Computed properties of Zr2Pt2GaBi (I-42d)

The starting structure is a calculated one from the Open Quantum Materials Database.

Method
r2SCAN: meta-GGA DFT (our DFT code), gave the structure
HSE06: hybrid DFT (VASP), at the r2SCAN geometry
PBEsol: plane-wave DFT (our DFT code), relaxed for itself
HSEsol+SOC: hybrid DFT (our DFT code), at the r2SCAN geometry

Computing times, on virtual CPUs of a shared AMD EPYC server
Method | k-points | One run
r2SCAN (our DFT code) | 6×6×6 | 2.5 min on 1 CPU
r2SCAN (VASP) | 6×6×6 | not given
PBEsol (our DFT code) | 6×6×6 | 90 s on 1 CPU
MS0 (VASP) | 6×6×6 | not given
r2SCAN+rVV10 (our DFT code) | 6×6×6 | 76 s on 1 CPU
HSEsol+SOC (our DFT code) | 3×3×3 | 4.3 min on 6 CPUs
HSE06 (VASP) | 3×3×3 | not given
HSE06 (our DFT code) | 3×3×3 | 77 s on 2 CPUs
One run is the wall time to compute the 12-atom cell from scratch, at fixed geometry with those k-points, plus any analysis of its bands, orbitals and charges, which differs between methods. Semilocal runs correct the energies, forces and stresses of HSEsol+SOC (our DFT code), HSE06 (VASP) and HSE06 (our DFT code) for a coarse k-mesh, and a single run's time leaves them out.

HSEsol is HSE06's screened hybrid on PBEsol in place of PBE. The HSE06 k-mesh is coarse, which can put its gap about 0.1 eV off.

Structure
data_Zr2Pt2GaBi
_symmetry_space_group_name_H-M 'I-42d'
_symmetry_Int_Tables_number 122
_cell_length_a 6.359
_cell_length_b 6.359
_cell_length_c 12.67
_cell_angle_alpha 90
_cell_angle_beta 90
_cell_angle_gamma 90
loop_
_atom_site_label
_atom_site_fract_x
_atom_site_fract_y
_atom_site_fract_z
Ga1 0 0 0
Zr1 0 0 0.2442
Pt1 0.25 0.2657 0.375
Bi1 0 0 0.5

Stability
At 0 K, PBEsol finds no imaginary vibration at the zone centre.

Properties
Property | Method and value
Band gap (eV) | r2SCAN gives 1.08, HSE06 gives 1.26, PBEsol gives 0.97, HSEsol+SOC gives 1.11
Formation energy (eV/atom) | r2SCAN gives −1.000, PBEsol gives −0.883
Volume per atom (Å³) | r2SCAN gives 21.35, PBEsol gives 20.94
Bulk modulus (GPa) | PBEsol gives 138
Harmonic-mean electron mass (m_e) | r2SCAN gives 0.841, HSE06 gives 0.710, PBEsol gives 0.816, HSEsol+SOC gives 0.752
Harmonic-mean hole mass (m_e) | r2SCAN gives 0.45, HSE06 gives 0.44, PBEsol gives 0.51, HSEsol+SOC gives 0.45
Shear modulus (GPa) | PBEsol gives 58

In r2SCAN the gap is direct; the valence edge is mainly Zr d; the conduction edge is mainly Zr d and Pt d.